Trigonal Y4Sb2S3 from first principles

This crystal was built from Bi4As2S3 (P-3m1) by replacing As by Sb, then replacing Bi by Y.

Method
Structure relaxed by r2SCAN+D3(BJ) in our DFT code. Also run on that structure: TASK (VASP). Relaxed separately: the hybrid HSE06+D3(BJ) (our DFT code) and rVV10 (our DFT code).

Computing times, on virtual CPUs of a shared AMD EPYC server
Method | k-points | One run
r2SCAN+D3(BJ) (our DFT code) | 8×8×2 | 35 s on 1 CPU
rVV10 (our DFT code) | 8×8×2 | 20 s on 1 CPU
TASK (VASP) | 8×8×2 | not given
r2SCAN+rVV10 (VASP) | 8×8×2 | not given
HSE06+D3(BJ) (our DFT code) | 8×8×2 | 38 s on 4 CPUs
One run is the wall time to compute the 9-atom cell from scratch, at fixed geometry with those k-points, plus any analysis of its bands, orbitals and charges, which differs between methods.

Spin-orbit coupling is left out of the properties listed below, though the crystal holds Sb. The formation energy's elemental references include the S8 molecule. HSE06+D3(BJ) (our DFT code): In tests on layered crystals, this functional made a layer's own lattice about 1% too small, and put the layers about 3% too close. HSE06+D3(BJ) tends to make a metal's bands too wide and its moments too large, so a GGA is often nearer to measurement. TASK is a meta-GGA for band gaps, whose exchange depends strongly on the kinetic energy density, with LDA correlation. The density of states is a broadened average over interpolated bands, and can be 20% or more from the value at the Fermi level itself.

Structure
Trigonal, P-3m1 (No. 164), with a = 4.170 Å, c = 16.276 Å
S 1a (0, 0, 0), 2d (1/3, 2/3, 0.4048)
Sb 2d (2/3, 1/3, 0.2086)
Y 2c (0, 0, 0.3373), 2d (1/3, 2/3, 0.1017)

Properties
Property | Method and value
Band gap (eV) | r2SCAN+D3(BJ) gives 0.00, HSE06+D3(BJ) gives 0.00, rVV10 gives 0.00, TASK gives 0.30
Formation energy (eV/atom) | r2SCAN+D3(BJ) gives −1.871, HSE06+D3(BJ) gives −1.882, rVV10 gives −1.627
Volume per atom (Å³) | r2SCAN+D3(BJ) gives 27.23, HSE06+D3(BJ) gives 25.95, rVV10 gives 27.80
Bulk modulus (GPa) | HSE06+D3(BJ) gives 48, rVV10 gives 39
Density of states at E_F (states/eV per atom) | r2SCAN+D3(BJ) gives 0.10, HSE06+D3(BJ) gives 0.08, rVV10 gives 0.15
Shear modulus (GPa) | HSE06+D3(BJ) gives 22, rVV10 gives 16

It has no band gap in r2SCAN+D3(BJ), and the states at the Fermi level are mainly Y d and Sb p. It has none in HSE06+D3(BJ) either.

Stability
At 0 K, r2SCAN+D3(BJ) finds no imaginary vibration at the zone centre.